Computed properties of Ni8In3AuZn4 (Immm)

Ni8In3AuZn4 was modelled from Ni2AuZn (I4/mmm) by replacing 75% of the Au by In in an ordered pattern.

Method
We optimised the atoms and lattice with plane-wave r2SCAN in VASP, keeping the symmetry. For comparison we relaxed it with the machine-learned potential PET-OMat-S.

Computing times, on virtual CPUs of a shared Intel Xeon server
Method | k-points | One run
r2SCAN (VASP) | 7×7×7 | 5 min on 16 CPUs
PET-OMat-S | n/a | under 1 s on 1 CPU
One run is the wall time to compute the 16-atom cell from scratch, at fixed geometry with those k-points, plus any analysis of its bands, orbitals and charges, which differs between methods.

The properties listed below are for a state with no moment on Ni. The density of states is a broadened average over interpolated bands, and can be 20% or more from the value at the Fermi level itself.

Properties
Property | r2SCAN | PET-OMat-S
Formation energy (eV/atom) | −0.141 | −0.140
Volume per atom (Å³) | 13.28 | 13.67
Bulk modulus (GPa) | n/a | 135
Density of states within 0.4 eV of E_F (states/eV per atom) | 0.45 | n/a

It has no band gap in r2SCAN, and the states at the Fermi level are mainly Ni d.

Stability
At 0 K, PET-OMat-S finds no imaginary vibration in a supercell of 64 atoms.

Structure
The crystal is orthorhombic (Immm). Its primitive cell in fractional coordinates:
a, b, c = 5.584, 6.828, 7.107 Å; α, β, γ = 118.71°, 113.13°, 90°
Ni 0.8742 0.8731 0.2509
Ni 0.1233 0.6269 0.7491
Ni 0.3767 0.3778 0.2509
Ni 0.6258 0.1222 0.7491
Ni 0.3767 0.8731 0.2509
Ni 0.6258 0.6269 0.7491
Ni 0.8742 0.3778 0.2509
Ni 0.1233 0.1222 0.7491
Zn 0.9958 0.4958 0.9916
Zn 0.25 0.25 0.5
Zn 0.5042 0.0042 0.0084
Zn 0.75 0.75 0.5
In 0.0017 0.0017 0.0033
In 0.25 0.75 0.5
In 0.4983 0.4983 0.9967
Au 0.75 0.25 0.5